Relaxed structures: Ge2N2O

Biaxial strain was applied to Ge2N2O in the (100) plane. Positive strain is tensile. The atoms and the rest of the lattice relaxed, so that the only stress is the imposed one.

Ge2N2O (Cmc21), -1.2% biaxial strain in the (100) plane, relaxed in PBEsol (GPAW):
{"group": "Cmc2_1", "cell": {"a": 9.42, "b": 5.726, "c": 5.081}, "sites": [["Ge", "8b", 0.1719, 0.159, 0.2249], ["N", "8b", 0.201, 0.1322, 0.8694], ["O", "4a", 0, 0.2584, 0.3187]]}

Ge2N2O (Cmc21), -2.4% biaxial strain in the (100) plane, relaxed in PBEsol (GPAW):
{"group": "Cmc2_1", "cell": {"a": 9.467, "b": 5.656, "c": 5.019}, "sites": [["Ge", "8b", 0.17, 0.1624, 0.2257], ["N", "8b", 0.1976, 0.1344, 0.8664], ["O", "4a", 0, 0.2663, 0.323]]}

Ge2N2O (Cmc21), -3.6% biaxial strain in the (100) plane, relaxed in PBEsol (GPAW):
{"group": "Cmc2_1", "cell": {"a": 9.516, "b": 5.587, "c": 4.958}, "sites": [["Ge", "8b", 0.1681, 0.1659, 0.2267], ["N", "8b", 0.1945, 0.1367, 0.8633], ["O", "4a", 0, 0.2739, 0.3273]]}

Ge2N2O (Cmc21), -3.6% biaxial strain in the (100) plane, other dimensions held, relaxed in PBEsol (GPAW):
{"group": "Cmc2_1", "cell": {"a": 9.375, "b": 5.587, "c": 4.958}, "sites": [["Ge", "8b", 0.1684, 0.1659, 0.2265], ["N", "8b", 0.1921, 0.1372, 0.8624], ["O", "4a", 0, 0.2801, 0.3295]]}
